CaLa5S8 (I-4)

The starting structure is a calculated one from the Alexandria database (agm003681986).

The geometry is from r2SCAN (our DFT code, 500 eV cutoff) under symmetry constraints. Values from the hybrid HSE06 (our DFT code) and PBEsol (our DFT code) follow a separate relaxation.

Computing times, on virtual CPUs of a shared AMD EPYC server
Method | k-points | One run
r2SCAN (our DFT code) | 5×5×5 | 94 s on 1 CPU
PBEsol (our DFT code) | 5×5×5 | 51 s on 1 CPU
r2SCAN+SOC (our DFT code) | 5×5×5 | 2.3 min on 2 CPUs
TM (VASP) | 5×5×5 | not given
HSE06 (our DFT code) | 5×5×5 | 2.1 min on 8 CPUs
One run is the wall time to compute the 14-atom cell from scratch, at fixed geometry with those k-points, plus any analysis of its bands, orbitals and charges, which differs between methods.

The formation energy's elemental references include the S8 molecule. HSE06 tends to make a metal's bands too wide and its moments too large, so a GGA is often nearer to measurement. The density of states is a broadened average over interpolated bands, and can be 20% or more from the value at the Fermi level itself.

Formation energy (eV/atom): r2SCAN gives −2.501, HSE06 gives −2.387, PBEsol gives −2.252
Volume per atom (Å³): r2SCAN gives 23.81, HSE06 gives 23.49, PBEsol gives 22.63
Bulk modulus (GPa): r2SCAN gives 72, HSE06 gives 72, PBEsol gives 79
Density of states within 0.4 eV of E_F (states/eV per atom): r2SCAN gives 0.54, HSE06 gives 0.39, PBEsol gives 0.52
Shear modulus (GPa): r2SCAN gives 35, HSE06 gives 34, PBEsol gives 40
Debye temperature from elasticity (K): r2SCAN gives 305, HSE06 gives 304, PBEsol gives 326

It has no band gap in r2SCAN, and the states at the Fermi level are mainly La d and La f. It has none in HSE06 either.

At 0 K, PBEsol finds no imaginary vibration at the zone centre.

data_CaLa5S8
_symmetry_space_group_name_H-M 'I-4'
_symmetry_Int_Tables_number 82
_cell_length_a 8.725
_cell_length_b 8.725
_cell_length_c 8.758
_cell_angle_alpha 90
_cell_angle_beta 90
_cell_angle_gamma 90
loop_
_atom_site_label
_atom_site_fract_x
_atom_site_fract_y
_atom_site_fract_z
S1 0.0698 0.68 0.0481
S2 0.1768 0.0762 0.3063
Ca1 0 0 0
La1 0.5 0 0.25
La2 0.2511 0.3717 0.1296